Crystal record: Ta3VIr2 (Fmm2)

Ta3VIr2 was built from Ta2Co (I4/mcm) by replacing 25% of the Ta by V in an ordered pattern, then replacing Co by Ir.

Method
We optimised the atoms and lattice with plane-wave r2SCAN in our DFT code, keeping the symmetry. For comparison we relaxed it with the hybrid HSE06 (our DFT code), PBEsol (our DFT code) and the machine-learned potential PET-OMat-S.

Computing times, on virtual CPUs of a shared AMD EPYC server
Method | k-points | One run
r2SCAN (our DFT code) | 9×9×9 | 90 s on 1 CPU
r2SCAN (GPAW) | 9×9×9 | not given
PBEsol (our DFT code) | 9×9×9 | 57 s on 1 CPU
r2SCAN+rVV10 (our DFT code) | 9×9×9 | 54 s on 1 CPU
HSE06 (our DFT code) | 7×7×7 | 68 s on 4 CPUs
HISS (our DFT code) | 7×7×7 | 72 s on 4 CPUs
PET-OMat-S | n/a | under 1 s on 1 CPU
One run is the wall time to compute the 6-atom cell from scratch, at fixed geometry with those k-points, plus any analysis of its bands, orbitals and charges, which differs between methods.

HSE06 tends to make a metal's bands too wide and its moments too large, so a GGA is often nearer to measurement. The density of states is a broadened average over interpolated bands, and can be 20% or more from the value at the Fermi level itself.

Structure
The crystal is orthorhombic (Fmm2). Its primitive cell in extended XYZ format, in Å:
6
Lattice="0 -2.62 -4.3336 0 -2.62 4.3336 -4.4194 2.62 0" pbc="T T T"
Ir -4.393 -1.31 0
Ir -4.393 1.31 0
V -3.613 0 2.167
Ta -0.896 -2.62 -2.167
Ta -2.191 -2.62 0.797
Ta -2.191 0 -0.797

Properties
Formation energy (eV/atom): r2SCAN gives −0.373, HSE06 gives −0.440, PBEsol gives −0.309, PET-OMat-S gives −0.326
Volume per atom (Å³): r2SCAN gives 16.73, HSE06 gives 16.63, PBEsol gives 16.47, PET-OMat-S gives 17.02
Bulk modulus (GPa): PET-OMat-S gives 224
Density of states at E_F (states/eV per atom): r2SCAN gives 0.87, HSE06 gives 0.63, PBEsol gives 0.90
Highest phonon at Γ (cm⁻¹): PBEsol gives 265, PET-OMat-S gives 252

It has no band gap in r2SCAN, and the states at the Fermi level are mainly Ta d and V d. It has none in HSE06 or HISS either.

Stability
At 0 K, PBEsol finds no imaginary vibration at the zone centre.